Relaxed structures: PtNiGeSi

Films of PtNiGeSi with (100) faces were cut to different thicknesses. Each has the bulk's composition, and bare surfaces. Indices refer to the conventional cell of the ordered crystal (Pmn21). The in-plane lattice was held at the bulk's, and all atoms relaxed.

The (100) surface of PtNiGeSi (Pmn21), 5.3 Å film, relaxed in PBEsol:
12
Lattice="5.5147 0 0 0 5.8457 0 0 0 16.5188" pbc="T T F"
Ge 5.08 0.31 6.475
Pt 1.549 4.752 6.581
Si 2.384 2.531 6.686
Ni 4.126 4.051 6.884
Ni 1.367 1.161 8.259
Pt 4.087 1.778 8.259
Ge 0.393 3.399 8.259
Si 3.067 5.447 8.259
Ni 4.126 4.051 9.635
Si 2.384 2.531 9.833
Pt 1.549 4.752 9.937
Ge 5.08 0.31 10.043

The (100) surface of PtNiGeSi (Pmn21), 7.0 Å film, relaxed in PBEsol:
16
Lattice="5.5147 0 0 0 5.8457 0 0 0 18.2782" pbc="T T F"
Ge 5.022 0.334 6.341
Pt 1.491 4.764 6.634
Si 2.294 2.533 6.656
Ni 4.101 4.057 6.83
Pt 4.028 1.778 8.177
Ni 1.379 1.148 8.28
Ge 0.33 3.399 8.291
Si 3.086 5.37 8.302
Ge 5.185 0.476 9.987
Si 2.428 2.447 9.976
Ni 4.136 4.071 9.998
Pt 1.487 4.7 10.102
Ni 1.414 1.135 11.448
Pt 4.024 1.841 11.645
Si 3.221 5.456 11.622
Ge 0.493 3.257 11.937
